Relaxed structures: Y4AuAsSe2

One point defect at a time was put into Y4AuAsSe2: As-on-Se antisite (site 1 of 2); Y vacancy (next to 2 As, 1 Au and 3 Se); Au vacancy. The perfect cell has 32 atoms. Its lattice was held, and the atoms relaxed.

A neutral As-on-Se antisite (site 1 of 2) in Y4AuAsSe2 (P2/m), 32-atom cell, relaxed in r2SCAN:
{"group": "C2/m", "cell": {"a": 14.275, "b": 16.215, "c": 8.374, "beta": 125.23}, "sites": [["As", "2a", 0, 0, 0], ["As", "2b", 0, 0.5, 0], ["As", "2d", 0, 0.5, 0.5], ["As", "4g", 0, 0.251, 0], ["Au", "8j", 0.2496, 0.1252, 0.999], ["Se", "2c", 0, 0, 0.5], ["Se", "4h", 0, 0.2488, 0.5], ["Se", "8j", 0.249, 0.1254, 0.4995], ["Y", "4i", 0.2478, 0.5, 0.2467], ["Y", "4i", 0.2486, 0.5, 0.7491], ["Y", "8j", 0.001, 0.3771, 0.7532], ["Y", "8j", 0.0019, 0.1252, 0.7599], ["Y", "8j", 0.2477, 0.2501, 0.2458]]}

A neutral As-on-Se antisite (site 1 of 2) in Y4AuAsSe2 (P2/m), 32-atom cell, relaxed in PBEsol:
{"group": "C2/m", "cell": {"a": 14.101, "b": 16.042, "c": 8.247, "beta": 125.38}, "sites": [["As", "2a", 0, 0, 0], ["As", "2b", 0, 0.5, 0], ["As", "2d", 0, 0.5, 0.5], ["As", "4g", 0, 0.2509, 0], ["Au", "8j", 0.2497, 0.1253, 0.999], ["Se", "2c", 0, 0, 0.5], ["Se", "4h", 0, 0.249, 0.5], ["Se", "8j", 0.2493, 0.1253, 0.4996], ["Y", "4i", 0.2481, 0.5, 0.2506], ["Y", "4i", 0.2492, 0.5, 0.7464], ["Y", "8j", 0.0007, 0.1252, 0.2441], ["Y", "8j", 0.0013, 0.3767, 0.2495], ["Y", "8j", 0.2481, 0.25, 0.2504]]}

A neutral Y vacancy (next to 2 As, 1 Au and 3 Se) in Y4AuAsSe2 (P2/m), 32-atom cell, relaxed in r2SCAN:
31
Lattice="4.8326 0 6.8384 -7.1374 8.1077 0.0017 -7.1374 -8.1077 0.0017" pbc="T T T"
Au -7.142 -4.064 0.004
As -3.601 -2.012 0.023
Au -0.012 0 0.009
As -3.601 2.012 0.023
Au -7.142 4.064 0.004
Y -9.433 0 1.574
Y -5.929 -6.126 1.719
Y -9.505 -4.076 1.654
Y -5.878 -2.083 1.705
Y -2.407 0 1.67
Y -5.878 2.083 1.705
Y -9.505 4.076 1.654
Y -5.929 6.126 1.719
Se -11.755 0 3.349
Se -4.74 -4.097 3.443
Se -8.282 -2.023 3.417
Se -1.191 -2.035 3.42
Se -4.73 0 3.43
Se -8.282 2.023 3.417
Se -1.191 2.035 3.42
Se -4.74 4.097 3.443
Y -3.52 -2.068 5.124
Y -3.52 2.068 5.124
Y -3.583 -6.129 5.172
Y 0.047 -3.994 5.209
Y -7.067 0 5.19
Y 0.047 3.994 5.209
Y -3.583 6.129 5.172
As -5.867 -2.034 6.827
Au -2.214 0 6.809
As -5.867 2.034 6.827

A neutral Y vacancy (next to 2 As, 1 Au and 3 Se) in Y4AuAsSe2 (P2/m), 32-atom cell, relaxed in PBEsol:
31
Lattice="4.7754 0 6.7239 -7.0503 8.0209 -0.0002 -7.0503 -8.0209 -0.0002" pbc="T T T"
Au -7.067 -4.024 0.008
Au -0.013 0 0.01
Au -7.067 4.024 0.008
Y -9.294 0 1.545
Y -5.839 -6.05 1.713
Y -2.373 -3.98 1.652
Y -5.81 -2.051 1.709
Y -2.394 0 1.665
Y -5.81 2.051 1.709
Y -2.373 3.98 1.652
Y -5.839 6.05 1.713
Se -11.617 0 3.294
Se -4.681 -4.045 3.387
Se -8.195 -2.007 3.36
Se -1.159 -1.99 3.376
Se -4.675 0 3.374
Se -8.195 2.007 3.36
Se -1.159 1.99 3.376
Se -4.681 4.045 3.387
Y -3.492 -2.026 5.025
Y -3.492 2.026 5.025
Y -3.551 -6.056 5.057
Y 0.063 -3.968 5.098
Y -6.962 0 5.076
Y 0.063 3.968 5.098
Y -3.551 6.056 5.057
Au -2.052 0 6.614
As -5.796 -2.012 6.718
As 1.193 -1.957 6.72
As -5.796 2.012 6.718
As 1.193 1.957 6.72

A neutral Au vacancy in Y4AuAsSe2 (P2/m), 32-atom cell, relaxed in r2SCAN:
{"group": "C2/m", "cell": {"a": 14.275, "b": 16.215, "c": 8.374, "beta": 125.23}, "sites": [["As", "8j", 0.2482, 0.1242, 0.0002], ["Au", "2b", 0, 0.5, 0], ["Au", "4g", 0, 0.2508, 0], ["Se", "2c", 0, 0, 0.5], ["Se", "2d", 0, 0.5, 0.5], ["Se", "4h", 0, 0.249, 0.5], ["Se", "8j", 0.2479, 0.1238, 0.4961], ["Y", "4i", 0.2467, 0, 0.2386], ["Y", "4i", 0.2489, 0.5, 0.2412], ["Y", "8j", 0.0022, 0.3748, 0.7543], ["Y", "8j", 0.0024, 0.1258, 0.7589], ["Y", "8j", 0.2477, 0.2504, 0.2409]]}

A neutral Au vacancy in Y4AuAsSe2 (P2/m), 32-atom cell, relaxed in PBEsol:
{"group": "C2/m", "cell": {"a": 14.101, "b": 16.042, "c": 8.247, "beta": 125.38}, "sites": [["As", "8j", 0.2486, 0.1246, 0.0003], ["Au", "2b", 0, 0.5, 0], ["Au", "4g", 0, 0.2505, 0], ["Se", "2c", 0, 0, 0.5], ["Se", "2d", 0, 0.5, 0.5], ["Se", "4h", 0, 0.2481, 0.5], ["Se", "8j", 0.2487, 0.1242, 0.4975], ["Y", "4i", 0.2481, 0, 0.2419], ["Y", "4i", 0.2488, 0, 0.7551], ["Y", "8j", 0.0018, 0.1238, 0.7555], ["Y", "8j", 0.0019, 0.3748, 0.7491], ["Y", "8j", 0.2491, 0.2496, 0.7546]]}
